Relaxed structures: GaP

In strained GaP, one Ga atom in 16 was replaced by Zn, Cd or Sn. All runs used one cell of 32 atoms, in which the atoms and the lattice normal to the strained plane relaxed.

GaP (R3m), under +1.6% of biaxial strain in the (111) plane, relaxed in PBE (VASP):
{"group": "R3m", "cell": {"a": 3.954, "c": 9.472}, "sites": [["Ga", "3a", 0, 0, 0.0009], ["P", "3a", 0, 0, 0.7491]]}

Zn substituting for Ga in GaP (R3m), under +1.6% of biaxial strain in the (111) plane, 1 in 16, relaxed in PBE (VASP):
{"group": "R3m", "cell": {"a": 15.816, "c": 9.459}, "sites": [["Ga", "9b", 0.0824, 0.1649, 0.6675], ["Ga", "9b", 0.1667, 0.3334, 0.3344], ["Ga", "9b", 0.1676, 0.0838, 0.3323], ["Ga", "18c", 0.0847, 0.4166, 0.669], ["P", "3a", 0, 0, 0.7503], ["P", "9b", 0.0008, 0.5004, 0.749], ["P", "9b", 0.0833, 0.1665, 0.4147], ["P", "9b", 0.1661, 0.0831, 0.0817], ["P", "18c", 0.084, 0.417, 0.4159], ["Zn", "3a", 0, 0, 0.0019]]}

Cd substituting for Ga in GaP (R3m), under +1.6% of biaxial strain in the (111) plane, 1 in 16, relaxed in PBE (VASP):
{"group": "R3m", "cell": {"a": 15.816, "c": 9.522}, "sites": [["Cd", "3a", 0, 0, 0.9975], ["Ga", "9b", 0.0844, 0.1689, 0.6654], ["Ga", "9b", 0.1662, 0.0831, 0.3354], ["Ga", "9b", 0.1667, 0.3333, 0.3326], ["Ga", "18c", 0.0013, 0.2522, 0.9981], ["P", "3a", 0, 0, 0.2635], ["P", "9b", 0.0879, 0.1757, 0.9134], ["P", "9b", 0.167, 0.0835, 0.5865], ["P", "9b", 0.1675, 0.3349, 0.5828], ["P", "18c", 0.0013, 0.2495, 0.2503]]}

Sn substituting for Ga in GaP (R3m), under +1.6% of biaxial strain in the (111) plane, 1 in 16, relaxed in PBE (VASP):
{"group": "R3m", "cell": {"a": 15.816, "c": 9.57}, "sites": [["Ga", "9b", 0.084, 0.168, 0.662], ["Ga", "9b", 0.1667, 0.3334, 0.3328], ["Ga", "9b", 0.1691, 0.0845, 0.3356], ["Ga", "18c", 0.0807, 0.4134, 0.667], ["P", "3a", 0, 0, 0.2665], ["P", "9b", 0.0893, 0.1785, 0.9118], ["P", "9b", 0.167, 0.334, 0.5826], ["P", "9b", 0.1671, 0.0836, 0.5851], ["P", "18c", 0.001, 0.25, 0.2506], ["Sn", "3a", 0, 0, 0.9981]]}
